Relaxed structures: Hf2SnSiO8

In Hf2SnSiO8, one Si atom in 4 was replaced by Ga, Ge or Sb. All runs used one cell of 48 atoms, in which the atoms and the lattice relaxed.

Ge substituting for Si in Hf2SnSiO8 (I-4m2), 1 in 4, relaxed in PBEsol:
{"group": "I-42m", "cell": {"a": 9.486, "c": 12.81}, "sites": [["Ge", "2b", 0, 0, 0.5], ["Hf", "4c", 0, 0.5, 0], ["Hf", "4e", 0, 0, 0.245], ["Hf", "8i", 0.2493, 0.2493, 0.1271], ["O", "8i", 0.0906, 0.0906, 0.0871], ["O", "8i", 0.093, 0.093, 0.5972], ["O", "8i", 0.1523, 0.1523, 0.2647], ["O", "8i", 0.1537, 0.1537, 0.7686], ["O", "16j", 0.0897, 0.4084, 0.1628], ["O", "16j", 0.1512, 0.3453, 0.4864], ["Si", "2a", 0, 0, 0], ["Si", "4d", 0, 0.5, 0.25], ["Sn", "8i", 0.2478, 0.2478, 0.3764]]}

Sb substituting for Si in Hf2SnSiO8 (I-4m2), 1 in 4, relaxed in PBEsol:
{"group": "I-42m", "cell": {"a": 9.493, "c": 12.983}, "sites": [["Hf", "4c", 0, 0.5, 0], ["Hf", "4e", 0, 0, 0.2357], ["Hf", "8i", 0.2477, 0.2477, 0.131], ["O", "8i", 0.0904, 0.0904, 0.0859], ["O", "8i", 0.0964, 0.0964, 0.6118], ["O", "8i", 0.1511, 0.1511, 0.2638], ["O", "8i", 0.1552, 0.1552, 0.7759], ["O", "16j", 0.0889, 0.4076, 0.1637], ["O", "16j", 0.1491, 0.3425, 0.4889], ["Sb", "2b", 0, 0, 0.5], ["Si", "2a", 0, 0, 0], ["Si", "4d", 0, 0.5, 0.25], ["Sn", "8i", 0.2429, 0.2429, 0.379]]}
